Computed properties of TiZr7 (Immm)

This crystal was built from ScZr7 (Immm) by replacing Sc by Ti.

How was it computed?
VASP relaxed the cell in r2SCAN, with PBE PAW potentials (Ti_sv, Zr_sv), a 450 eV cutoff, Gaussian smearing of 0.1 eV. A copy was also relaxed with PBEsol (VASP) and the machine-learned potential MACE-MPA-0.

Computing times, on virtual CPUs of a shared Intel Xeon server
Method | k-points | One run
r2SCAN (VASP) | 12×12×12 | not given
r2SCAN (GPAW) | 12×12×12 | 66 min on 8 CPUs
PBEsol (VASP) | 12×12×12 | not given
MACE-MPA-0 | n/a | under 1 s on 1 CPU
One run is the wall time to compute the 8-atom cell from scratch, at fixed geometry with those k-points, plus any analysis of its bands, orbitals and charges, which differs between methods.

The density of states is a broadened average over interpolated bands, and can be 20% or more from the value at the Fermi level itself.

Where are the atoms?
The crystal is orthorhombic (Immm). Its primitive cell in fractional coordinates:
a, b, c = 3.095, 7.824, 7.824 Å; α, β, γ = 82.78°, 78.59°, 101.41°
Ti 0 0 0
Zr 0.5 0.5 0.5
Zr 0.5 0.2419 0.2419
Zr 0.5 0.7581 0.7581
Zr 0.246 0.6212 0.1292
Zr 0.754 0.3788 0.8708
Zr 0.754 0.1292 0.6212
Zr 0.246 0.8708 0.3788

What does the calculation predict?
Property | Method and value
Formation energy (eV/atom) | r2SCAN gives 0.059, PBEsol gives 0.054, MACE-MPA-0 gives 0.088
Volume per atom (Å³) | r2SCAN gives 22.42, PBEsol gives 21.54, MACE-MPA-0 gives 22.51
Bulk modulus (GPa) | MACE-MPA-0 gives 91
Density of states at E_F (states/eV per atom) | r2SCAN gives 1.04, PBEsol gives 1.17

It has no band gap in r2SCAN, and the states at the Fermi level are mainly Zr d and Ti d.

What is known of its stability?
At 0 K, MACE-MPA-0 finds it unstable, with imaginary vibration in a supercell of 32 atoms (down to 28i cm⁻¹). In r2SCAN it is unstable against its elements.